Relaxed structures: Pb3Sn2Se2Te3

In Pb3Sn2Se2Te3, every Sn atom was replaced by Ge or Hg. Each began in the structure of Pb3Sn2Se2Te3, and the atoms and the lattice relaxed within its symmetry.

Pb3Ge2Se2Te3 (R3m), relaxed in PBEsol:
{"group": "R3m", "cell": {"a": 4.291, "c": 53.345}, "sites": [["Ge", "3a", 0, 0, 0.5029], ["Ge", "3a", 0, 0, 0.8986], ["Pb", "3a", 0, 0, 0.1004], ["Pb", "3a", 0, 0, 0.2922], ["Pb", "3a", 0, 0, 0.7006], ["Se", "3a", 0, 0, 0.4027], ["Se", "3a", 0, 0, 0.5944], ["Te", "3a", 0, 0, 0.2026], ["Te", "3a", 0, 0, 0.8073], ["Te", "3a", 0, 0, 0.9983]]}

Pb3Hg2Se2Te3 (R3m), unstable to distortion according to a learned potential, relaxed in PBEsol:
{"group": "R3m", "cell": {"a": 4.348, "c": 52.685}, "sites": [["Hg", "3a", 0, 0, 0.5033], ["Hg", "3a", 0, 0, 0.8995], ["Pb", "3a", 0, 0, 0.1009], ["Pb", "3a", 0, 0, 0.2936], ["Pb", "3a", 0, 0, 0.7018], ["Se", "3a", 0, 0, 0.4014], ["Se", "3a", 0, 0, 0.5954], ["Te", "3a", 0, 0, 0.2017], ["Te", "3a", 0, 0, 0.8045], ["Te", "3a", 0, 0, 0.998]]}

Pb3Ge2Se2Te3 (R3m), held on the lattice of Pb3Sn2Se2Te3, relaxed in r2SCAN (doubtful):
{"group": "R3m", "cell": {"a": 4.474, "c": 54.762}, "sites": [["Ge", "3a", 0, 0, 0.5007], ["Ge", "3a", 0, 0, 0.8967], ["Pb", "3a", 0, 0, 0.0982], ["Pb", "3a", 0, 0, 0.2908], ["Pb", "3a", 0, 0, 0.6987], ["Se", "3a", 0, 0, 0.4047], ["Se", "3a", 0, 0, 0.5974], ["Te", "3a", 0, 0, 0.0003], ["Te", "3a", 0, 0, 0.2042], ["Te", "3a", 0, 0, 0.8083]]}

Pb3Ge2Se2Te3 (R3m), held on the lattice of Pb3Sn2Se2Te3, relaxed in PBEsol:
{"group": "R3m", "cell": {"a": 4.415, "c": 54.052}, "sites": [["Ge", "3a", 0, 0, 0.1023], ["Ge", "3a", 0, 0, 0.4982], ["Pb", "3a", 0, 0, 0.3004], ["Pb", "3a", 0, 0, 0.7087], ["Pb", "3a", 0, 0, 0.9008], ["Se", "3a", 0, 0, 0.4041], ["Se", "3a", 0, 0, 0.5963], ["Te", "3a", 0, 0, 0.0007], ["Te", "3a", 0, 0, 0.192], ["Te", "3a", 0, 0, 0.7965]]}
